Relaxed structures: HfZrSe4

One point defect at a time was put into HfZrSe4: Se vacancy (site 1 of 4); Zr vacancy. The perfect cell has 36 atoms. Its lattice was held, and the atoms relaxed.

HfZrSe4 (P-3m1), relaxed in PBE+D3(BJ) (VASP):
{"group": "P-3m1", "cell": {"a": 3.728, "c": 24.229}, "sites": [["Hf", "2c", 0, 0, 0.3747], ["Se", "2d", "1/3", "2/3", 0.0585], ["Se", "2d", "1/3", "2/3", 0.3095], ["Se", "2d", "1/3", "2/3", 0.5601], ["Se", "2d", "1/3", "2/3", 0.8091], ["Zr", "2c", 0, 0, 0.1247]]}

A neutral Se vacancy (site 1 of 4) in HfZrSe4 (P-3m1), 36-atom cell, relaxed in PBE+D3(BJ) (VASP):
{"group": "P31m", "cell": {"a": 6.457, "c": 24.229}, "sites": [["Hf", "3c", 0, 0.3334, 0.625], ["Hf", "3c", 0, 0.334, 0.3753], ["Se", "1a", 0, 0, 0.3104], ["Se", "1a", 0, 0, 0.5598], ["Se", "1a", 0, 0, 0.8084], ["Se", "2b", "1/3", "2/3", 0.0566], ["Se", "2b", "1/3", "2/3", 0.3097], ["Se", "2b", "1/3", "2/3", 0.5598], ["Se", "2b", "1/3", "2/3", 0.8082], ["Se", "3c", 0, 0.6667, 0.6901], ["Se", "3c", 0, 0.6668, 0.4402], ["Se", "3c", 0, 0.6671, 0.9409], ["Se", "3c", 0, 0.696, 0.1908], ["Zr", "3c", 0, 0.3337, 0.8743], ["Zr", "3c", 0, 0.3825, 0.1281]]}

A neutral Zr vacancy in HfZrSe4 (P-3m1), 36-atom cell, spin-polarized, relaxed in PBE+D3(BJ) (VASP):
{"group": "P31m", "cell": {"a": 6.457, "c": 24.229}, "sites": [["Hf", "1a", 0, 0, 0.3745], ["Hf", "1a", 0, 0, 0.6292], ["Hf", "2b", "1/3", "2/3", 0.3745], ["Hf", "2b", "1/3", "2/3", 0.6289], ["Se", "3c", 0, 0.3213, 0.9377], ["Se", "3c", 0, 0.3328, 0.1872], ["Se", "3c", 0, 0.3333, 0.4399], ["Se", "3c", 0, 0.3341, 0.6944], ["Se", "3c", 0, 0.6657, 0.0544], ["Se", "3c", 0, 0.6667, 0.3092], ["Se", "3c", 0, 0.6671, 0.5636], ["Se", "3c", 0, 0.6798, 0.8139], ["Zr", "1a", 0, 0, 0.1207], ["Zr", "2b", "1/3", "2/3", 0.1209], ["Zr", "2b", "1/3", "2/3", 0.8755]]}
